Relaxed structures: DyOCl

In DyOCl, a fraction x of the Dy atoms was replaced by La. Every composition used one cell of 12 atoms with 4 of these sites, and the atoms and the lattice relaxed.

DyOCl (P4/nmm), spin-polarized, relaxed in PBEsol (VASP):
{"group": "P4/nmm", "origin": 2, "cell": {"a": 3.861, "c": 6.59}, "sites": [["Cl", "2c", 0.25, 0.25, 0.3713], ["Dy", "2c", 0.25, 0.25, 0.8287], ["O", "2a", 0.25, 0.75, 0]]}

DyOCl (P4/nmm), spin-polarized, relaxed in PBEsol+U (our DFT code):
{"group": "P4/nmm", "origin": 2, "cell": {"a": 3.874, "c": 6.567}, "sites": [["Cl", "2c", 0.25, 0.25, 0.3728], ["Dy", "2c", 0.25, 0.25, 0.8293], ["O", "2a", 0.25, 0.75, 0]]}

DyOCl (P4/nmm), spin-polarized, relaxed in r2SCAN (our DFT code):
{"group": "P4/nmm", "origin": 2, "cell": {"a": 3.873, "c": 6.785}, "sites": [["Cl", "2c", 0.25, 0.25, 0.3675], ["Dy", "2c", 0.25, 0.25, 0.8311], ["O", "2a", 0.25, 0.75, 0]]}

LaOCl (P4/nmm), relaxed in PBEsol (VASP):
{"group": "P4/nmm", "origin": 2, "cell": {"a": 4.071, "c": 6.839}, "sites": [["Cl", "2c", 0.25, 0.25, 0.3696], ["La", "2c", 0.25, 0.25, 0.8235], ["O", "2a", 0.25, 0.75, 0]]}

LaOCl (P4/nmm), relaxed in PBEsol+U (our DFT code):
{"group": "P4/nmm", "origin": 2, "cell": {"a": 4.072, "c": 6.844}, "sites": [["Cl", "2c", 0.25, 0.25, 0.3695], ["La", "2c", 0.25, 0.25, 0.8236], ["O", "2a", 0.25, 0.75, 0]]}
